Crystal record: LiZrC4 (P-1)

This crystal was modelled from CaZrC4 (C2/m; itself made from GdC2 by substitution) by rearranging the Ca and Zr atoms into a pattern of space group P-1, then replacing Ca by Li.

Method
PBEsol: plane-wave DFT, gave the structure

Computing times, on virtual CPUs of a shared Intel Xeon (Granite Rapids) server
Method | k-points | One run
PBEsol | 11×10×6 | 33 s on 1 CPU
One run is the wall time to compute the 6-atom cell from scratch, at fixed geometry with those k-points, plus any analysis of its bands, orbitals and charges, which differs between methods.

The density of states is a broadened average over interpolated bands, and can be 20% or more from the value at the Fermi level itself. The formation energy's elemental references include diamond-cubic C.

Structure
The crystal is triclinic (P-1). Its primitive cell in JSON:
{"lattice_angstrom": [[1.7888, -3.0032, 0.1373], [4.0139, -0.2034, -0.0077], [0.7778, -1.8004, 6.0227]], "species": ["C", "C", "C", "C", "Li", "Zr"], "fractional": [[0.3847, 0.4542, 0.7878], [0.4036, 0.8877, 0.3155], [0.5964, 0.1123, 0.6845], [0.6153, 0.5458, 0.2122], [0.0, 0.0, 0.0], [0.0, 0.5, 0.5]]}

Properties
Property | PBEsol
Formation energy (eV/atom) | 0.333
Volume per atom (Å³) | 11.57
Density of states at E_F (states/eV per atom) | 0.16

It has no band gap in PBEsol, and the states at the Fermi level are mainly Zr d and C p. The machine-learned potential SevenNet-0 has no result, as it relaxes the crystal to another structure.

Stability
In PBEsol it is unstable against its elements.